Relaxed structures: PbGe2Br6

In PbGe2Br6, every Pb atom was replaced by Sr, Cd or Sn. Each began in the structure of PbGe2Br6, and the atoms and the lattice relaxed within its symmetry.

PbGe2Br6 (C2/m), relaxed in r2SCAN+rVV10 (VASP):
{"group": "C2/m", "cell": {"a": 17.254, "b": 4.109, "c": 8.087, "beta": 99.84}, "sites": [["Br", "4i", 0.0015, 0.5, 0.2719], ["Br", "4i", 0.1678, 0, 0.5849], ["Br", "4i", 0.1782, 0, 0.1058], ["Ge", "4i", 0.1701, 0.5, 0.3419], ["Pb", "2a", 0, 0, 0]]}

PbGe2Br6 (C2/m), relaxed in rev-vdW-DF2 (VASP):
{"group": "C2/m", "cell": {"a": 17.315, "b": 4.127, "c": 8.098, "beta": 99.81}, "sites": [["Br", "4i", 0.0014, 0.5, 0.273], ["Br", "4i", 0.1668, 0, 0.585], ["Br", "4i", 0.1781, 0, 0.1031], ["Ge", "4i", 0.1696, 0.5, 0.3415], ["Pb", "2a", 0, 0, 0]]}

PbGe2Br6 (C2/m), relaxed in LDA (GPAW):
{"group": "C2/m", "cell": {"a": 16.789, "b": 4.025, "c": 7.908, "beta": 99.37}, "sites": [["Br", "4i", 0.0006, 0.5, 0.2752], ["Br", "4i", 0.1654, 0, 0.5849], ["Br", "4i", 0.1796, 0, 0.1036], ["Ge", "4i", 0.1694, 0.5, 0.3422], ["Pb", "2a", 0, 0, 0]]}

SrGe2Br6 (C2/m), relaxed in rev-vdW-DF2 (VASP):
{"group": "C2/m", "cell": {"a": 17.275, "b": 4.191, "c": 8.039, "beta": 98.31}, "sites": [["Br", "4i", 0.0038, 0.5, 0.2694], ["Br", "4i", 0.1661, 0, 0.5867], ["Br", "4i", 0.1773, 0, 0.1062], ["Ge", "4i", 0.1701, 0.5, 0.3437], ["Sr", "2a", 0, 0, 0]]}

SrGe2Br6 (C2/m), relaxed in LDA (GPAW):
{"group": "C2/m", "cell": {"a": 16.729, "b": 4.092, "c": 7.845, "beta": 97.35}, "sites": [["Br", "4i", 0.0036, 0.5, 0.2723], ["Br", "4i", 0.1645, 0, 0.5871], ["Br", "4i", 0.1789, 0, 0.1075], ["Ge", "4i", 0.1702, 0.5, 0.3448], ["Sr", "2a", 0, 0, 0]]}

CdGe2Br6 (C2/m), relaxed in rev-vdW-DF2 (VASP) (doubtful: two programs disagree under rev-vdW-DF2):
{"group": "C2/m", "cell": {"a": 17.166, "b": 4.011, "c": 7.856, "beta": 101.35}, "sites": [["Br", "4i", 0.001, 0.5, 0.7511], ["Br", "4i", 0.1646, 0, 0.587], ["Br", "4i", 0.167, 0, 0.0795], ["Cd", "2a", 0, 0, 0], ["Ge", "4i", 0.1673, 0.5, 0.3337]]}

CdGe2Br6 (C2/m), relaxed in LDA (GPAW):
{"group": "C2/m", "cell": {"a": 16.675, "b": 3.916, "c": 7.64, "beta": 101.05}, "sites": [["Br", "4i", 0.002, 0.5, 0.7509], ["Br", "4i", 0.1638, 0, 0.5883], ["Br", "4i", 0.1677, 0, 0.0779], ["Cd", "2a", 0, 0, 0], ["Ge", "4i", 0.1675, 0.5, 0.3335]]}

SnGe2Br6 (C2/m), relaxed in rev-vdW-DF2 (VASP):
{"group": "C2/m", "cell": {"a": 17.318, "b": 4.1, "c": 8.038, "beta": 100.19}, "sites": [["Br", "4i", 0.0008, 0.5, 0.2698], ["Br", "4i", 0.167, 0, 0.5864], ["Br", "4i", 0.176, 0, 0.0983], ["Ge", "4i", 0.1689, 0.5, 0.3401], ["Sn", "2a", 0, 0, 0]]}

SnGe2Br6 (C2/m), relaxed in LDA (GPAW):
{"group": "C2/m", "cell": {"a": 16.811, "b": 4.001, "c": 7.83, "beta": 99.71}, "sites": [["Br", "4i", 0.0002, 0.5, 0.2722], ["Br", "4i", 0.1658, 0, 0.5871], ["Br", "4i", 0.1772, 0, 0.0981], ["Ge", "4i", 0.1688, 0.5, 0.3406], ["Sn", "2a", 0, 0, 0]]}

CdGe2Br6 (C2/m), held on the lattice of PbGe2Br6, relaxed in r2SCAN+rVV10 (VASP):
{"group": "C2/m", "cell": {"a": 17.253, "b": 4.109, "c": 8.087, "beta": 99.84}, "sites": [["Br", "4i", 0.0004, 0.5, 0.2389], ["Br", "4i", 0.165, 0, 0.0887], ["Br", "4i", 0.1657, 0, 0.5755], ["Cd", "2a", 0, 0, 0], ["Ge", "4i", 0.1668, 0.5, 0.3333]]}

CdGe2Br6 (C2/m), held on the lattice of PbGe2Br6, relaxed in rev-vdW-DF2 (VASP):
{"group": "C2/m", "cell": {"a": 17.314, "b": 4.127, "c": 8.098, "beta": 99.8}, "sites": [["Br", "4i", 0.0006, 0.5, 0.7608], ["Br", "4i", 0.166, 0, 0.0894], ["Br", "4i", 0.1661, 0, 0.5797], ["Cd", "2a", 0, 0, 0], ["Ge", "4i", 0.1672, 0.5, 0.3344]]}

CdGe2Br6 (C2/m), held on the lattice of PbGe2Br6, relaxed in LDA (GPAW):
{"group": "C2/m", "cell": {"a": 16.787, "b": 4.025, "c": 7.908, "beta": 99.37}, "sites": [["Br", "4i", 0.0009, 0.5, 0.7612], ["Br", "4i", 0.1641, 0, 0.5765], ["Br", "4i", 0.1661, 0, 0.0863], ["Cd", "2a", 0, 0, 0], ["Ge", "4i", 0.1672, 0.5, 0.3327]]}
